Relaxed structures: LaAlO3

Biaxial strain was applied to LaAlO3 in the (001) plane. Positive strain is tensile. The atoms and the rest of the lattice relaxed, so that the only stress is the imposed one.

LaAlO3 (Pm-3m), +0.75% biaxial strain in the (001) plane, relaxed in LDA (GPAW):
{"group": "P4/mmm", "cell": {"a": 3.775, "c": 3.727}, "sites": [["Al", "1a", 0, 0, 0], ["La", "1d", 0.5, 0.5, 0.5], ["O", "1b", 0, 0, 0.5], ["O", "2f", 0, 0.5, 0]]}

LaAlO3 (Pm-3m), +1.5% biaxial strain in the (001) plane, relaxed in LDA (GPAW):
{"group": "P4/mmm", "cell": {"a": 3.803, "c": 3.708}, "sites": [["Al", "1a", 0, 0, 0], ["La", "1d", 0.5, 0.5, 0.5], ["O", "1b", 0, 0, 0.5], ["O", "2f", 0, 0.5, 0]]}

LaAlO3 (Pm-3m), +2.25% biaxial strain in the (001) plane, relaxed in LDA (GPAW):
{"group": "P4/mmm", "cell": {"a": 3.831, "c": 3.69}, "sites": [["Al", "1a", 0, 0, 0], ["La", "1d", 0.5, 0.5, 0.5], ["O", "1b", 0, 0, 0.5], ["O", "2f", 0, 0.5, 0]]}

LaAlO3 (Pm-3m), +2.25% biaxial strain in the (001) plane, other dimensions held, relaxed in LDA (GPAW):
{"group": "P4/mmm", "cell": {"a": 3.831, "c": 3.747}, "sites": [["Al", "1a", 0, 0, 0], ["La", "1d", 0.5, 0.5, 0.5], ["O", "1b", 0, 0, 0.5], ["O", "2f", 0, 0.5, 0]]}
